Relaxed structures: TiSnS2Se2

In TiSnS2Se2, every Ti atom was replaced by Zr or Pt. Each began in the structure of TiSnS2Se2, and the atoms and the lattice relaxed within its symmetry.

ZrSnS2Se2 (P3m1), relaxed in PBE+D3(BJ) (GPAW):
{"group": "P3m1", "cell": {"a": 3.713, "c": 11.882}, "sites": [["S", "1b", "1/3", "2/3", 0.2515], ["S", "1c", "2/3", "1/3", 0.7502], ["Se", "1a", 0, 0, 0.4957], ["Se", "1a", 0, 0, 0.9914], ["Sn", "1c", "2/3", "1/3", 0.128], ["Zr", "1b", "1/3", "2/3", 0.6332]]}

ZrSnS2Se2 (P3m1), held on the lattice of TiSnS2Se2, relaxed in PBE+D3(BJ) (GPAW):
{"group": "P3m1", "cell": {"a": 3.604, "c": 11.715}, "sites": [["S", "1b", "1/3", "2/3", 0.2555], ["S", "1c", "2/3", "1/3", 0.756], ["Se", "1a", 0, 0, 0.4906], ["Se", "1a", 0, 0, 0.9868], ["Sn", "1c", "2/3", "1/3", 0.1279], ["Zr", "1b", "1/3", "2/3", 0.6332]]}
